Relaxed structures: TlMnF3

A uniaxial stress strained TlMnF3 along [001]. Positive strain is tensile. The atoms and the rest of the lattice relaxed, so that the only stress is the imposed one.

TlMnF3 (Pm-3m), spin-polarized, relaxed in r2SCAN (VASP):
{"group": "Pm-3m", "cell": {"a": 4.229}, "sites": [["F", "3d", 0, 0, 0.5], ["Mn", "1a", 0, 0, 0], ["Tl", "1b", 0.5, 0.5, 0.5]]}

TlMnF3 (Pm-3m), +0.75% uniaxial strain along [001], spin-polarized, relaxed in r2SCAN (VASP):
{"group": "P4/mmm", "cell": {"a": 4.22, "c": 4.261}, "sites": [["F", "1b", 0, 0, 0.5], ["F", "2f", 0, 0.5, 0], ["Mn", "1a", 0, 0, 0], ["Tl", "1d", 0.5, 0.5, 0.5]]}

TlMnF3 (Pm-3m), +0.75% uniaxial strain along [001], spin-polarized, relaxed in PBE (GPAW):
{"group": "P4/mmm", "cell": {"a": 4.292, "c": 4.334}, "sites": [["F", "1b", 0, 0, 0.5], ["F", "2f", 0, 0.5, 0], ["Mn", "1a", 0, 0, 0], ["Tl", "1d", 0.5, 0.5, 0.5]]}

TlMnF3 (Pm-3m), +1.5% uniaxial strain along [001], spin-polarized, relaxed in r2SCAN (VASP):
{"group": "P4/mmm", "cell": {"a": 4.211, "c": 4.293}, "sites": [["F", "1b", 0, 0, 0.5], ["F", "2f", 0, 0.5, 0], ["Mn", "1a", 0, 0, 0], ["Tl", "1d", 0.5, 0.5, 0.5]]}

TlMnF3 (Pm-3m), +1.5% uniaxial strain along [001], spin-polarized, relaxed in PBE (GPAW):
{"group": "P4/mmm", "cell": {"a": 4.282, "c": 4.366}, "sites": [["F", "1b", 0, 0, 0.5], ["F", "2f", 0, 0.5, 0], ["Mn", "1a", 0, 0, 0], ["Tl", "1d", 0.5, 0.5, 0.5]]}

TlMnF3 (Pm-3m), +2.25% uniaxial strain along [001], spin-polarized, relaxed in r2SCAN (VASP):
{"group": "P4/mmm", "cell": {"a": 4.202, "c": 4.324}, "sites": [["F", "1b", 0, 0, 0.5], ["F", "2f", 0, 0.5, 0], ["Mn", "1a", 0, 0, 0], ["Tl", "1d", 0.5, 0.5, 0.5]]}

TlMnF3 (Pm-3m), +2.25% uniaxial strain along [001], spin-polarized, relaxed in PBE (GPAW):
{"group": "P4/mmm", "cell": {"a": 4.272, "c": 4.398}, "sites": [["F", "1b", 0, 0, 0.5], ["F", "2f", 0, 0.5, 0], ["Mn", "1a", 0, 0, 0], ["Tl", "1d", 0.5, 0.5, 0.5]]}

TlMnF3 (Pm-3m), +2.25% uniaxial strain along [001], other dimensions held, spin-polarized, relaxed in r2SCAN (VASP):
{"group": "P4/mmm", "cell": {"a": 4.229, "c": 4.324}, "sites": [["F", "1b", 0, 0, 0.5], ["F", "2f", 0, 0.5, 0], ["Mn", "1a", 0, 0, 0], ["Tl", "1d", 0.5, 0.5, 0.5]]}

TlMnF3 (Pm-3m), +2.25% uniaxial strain along [001], other dimensions held, spin-polarized, relaxed in PBE (GPAW):
{"group": "P4/mmm", "cell": {"a": 4.302, "c": 4.398}, "sites": [["F", "1b", 0, 0, 0.5], ["F", "2f", 0, 0.5, 0], ["Mn", "1a", 0, 0, 0], ["Tl", "1d", 0.5, 0.5, 0.5]]}
